Crystal record: Cd4ZnS3Se2 (Cm)

The starting structure is that of CdS (F-43m), with 2/5 of the S replaced by Se and 1/5 of the Cd replaced by Zn in one ordered arrangement.

We optimised the atoms and lattice with plane-wave HSE06 in our DFT code, keeping the symmetry. For comparison we relaxed it with r2SCAN (our DFT code) and the machine-learned potential PET-OMAD-S.

Computing times, on virtual CPUs of a shared AMD EPYC server
Method | k-points | One run
HSE06 (our DFT code) | 6×6×6 | 2.5 min on 8 CPUs
r2SCAN (our DFT code) | 6×6×6 | 3 min on 2 CPUs
r2SCAN (our DFT code, second run) | 6×6×6 | 2.4 min on 1 CPU
sX-LDA (VASP) | 3×3×3 | not given
PET-OMAD-S | n/a | under 1 s on 1 CPU
One run is the wall time to compute the 10-atom cell from scratch, at fixed geometry with those k-points, plus any analysis of its bands, orbitals and charges, which differs between methods.

The formation energy's elemental references include the S8 molecule.

The crystal is monoclinic (Cm). Its primitive cell in extended XYZ format, in Å:
10
Lattice="0 -4.1502 0 -6.9304 2.0751 0.0019 -1.8878 2.0751 -8.8881" pbc="T T T"
S -1.924 -2.075 -3.818
S -5.035 0 -5.842
S -2.577 0 -0.619
Zn -3.072 -2.075 -1.76
Se -8.237 2.075 -7.462
Se -5.512 -2.075 -2.217
Cd -0.091 0 -0.048
Cd -6.303 0 -3.637
Cd -2.591 0 -5.146
Cd -5.601 2.075 -7.216

At 0 K, PET-OMAD-S finds no imaginary vibration in a supercell of 80 atoms.

Property | Method and value
Band gap (eV) | HSE06 gives 1.82, r2SCAN gives 1.32
Formation energy (eV/atom) | HSE06 gives −0.794, r2SCAN gives −0.813, PET-OMAD-S gives −0.626
Volume per atom (Å³) | HSE06 gives 25.57, r2SCAN gives 25.36, PET-OMAD-S gives 24.76
Bulk modulus (GPa) | PET-OMAD-S gives 58
Harmonic-mean electron mass (m_e) | r2SCAN gives 0.133

In HSE06 the gap is direct. Local-orbital LDA in the program CP2K disagrees on the band gap, giving 0.54 eV. vdW-DF3-opt1 typically makes a semiconductor's gap 1.2 eV too narrow. VdW-DF3-opt1 in the program Quantum ESPRESSO disagrees on the band gap, giving 0.63 eV.